Relaxed structures: AlB2N2P

In AlB2N2P, every Al atom was replaced by Ga or In. Each began in the structure of AlB2N2P, and the atoms and the lattice relaxed within its symmetry.

AlB2N2P (I-4m2), relaxed in vdW-DF2 (VASP):
{"group": "I-4m2", "cell": {"a": 3.03, "c": 12.821}, "sites": [["Al", "2a", 0, 0, 0], ["B", "4e", 0, 0, 0.3424], ["N", "4f", 0, 0.5, 0.0879], ["P", "2d", 0, 0.5, 0.75]]}

GaB2N2P (I-4m2), relaxed in vdW-DF2 (VASP):
{"group": "I-4m2", "cell": {"a": 3.051, "c": 13.206}, "sites": [["B", "4e", 0, 0, 0.3392], ["Ga", "2a", 0, 0, 0], ["N", "4f", 0, 0.5, 0.095], ["P", "2d", 0, 0.5, 0.75]]}

GaB2N2P (I-4m2), relaxed in LDA (Quantum ESPRESSO):
{"group": "I-4m2", "cell": {"a": 2.953, "c": 12.852}, "sites": [["B", "4e", 0, 0, 0.3425], ["Ga", "2a", 0, 0, 0], ["N", "4f", 0, 0.5, 0.0939], ["P", "2d", 0, 0.5, 0.75]]}

InB2N2P (I-4m2), relaxed in r2SCAN (VASP):
{"group": "I-4m2", "cell": {"a": 3.061, "c": 13.83}, "sites": [["B", "4e", 0, 0, 0.3341], ["In", "2a", 0, 0, 0], ["N", "4f", 0, 0.5, 0.1071], ["P", "2d", 0, 0.5, 0.75]]}

InB2N2P (I-4m2), relaxed in vdW-DF2 (VASP):
{"group": "I-4m2", "cell": {"a": 3.123, "c": 14.132}, "sites": [["B", "4e", 0, 0, 0.3321], ["In", "2a", 0, 0, 0], ["N", "4f", 0, 0.5, 0.1084], ["P", "2d", 0, 0.5, 0.75]]}

InB2N2P (I-4m2), relaxed in LDA (Quantum ESPRESSO):
{"group": "I-4m2", "cell": {"a": 3.012, "c": 13.727}, "sites": [["B", "4e", 0, 0, 0.3355], ["In", "2a", 0, 0, 0], ["N", "4f", 0, 0.5, 0.1074], ["P", "2d", 0, 0.5, 0.75]]}

GaB2N2P (I-4m2), held on the lattice of AlB2N2P, relaxed in r2SCAN (VASP):
{"group": "I-4m2", "cell": {"a": 2.98, "c": 12.633}, "sites": [["B", "4e", 0, 0, 0.3418], ["Ga", "2a", 0, 0, 0], ["N", "4f", 0, 0.5, 0.0935], ["P", "2d", 0, 0.5, 0.75]]}

GaB2N2P (I-4m2), held on the lattice of AlB2N2P, relaxed in vdW-DF2 (VASP):
{"group": "I-4m2", "cell": {"a": 3.03, "c": 12.821}, "sites": [["B", "4e", 0, 0, 0.3397], ["Ga", "2a", 0, 0, 0], ["N", "4f", 0, 0.5, 0.0949], ["P", "2d", 0, 0.5, 0.75]]}

GaB2N2P (I-4m2), held on the lattice of AlB2N2P, relaxed in LDA (Quantum ESPRESSO):
{"group": "I-4m2", "cell": {"a": 2.948, "c": 12.584}, "sites": [["B", "4e", 0, 0, 0.3428], ["Ga", "2a", 0, 0, 0], ["N", "4f", 0, 0.5, 0.0939], ["P", "2d", 0, 0.5, 0.75]]}
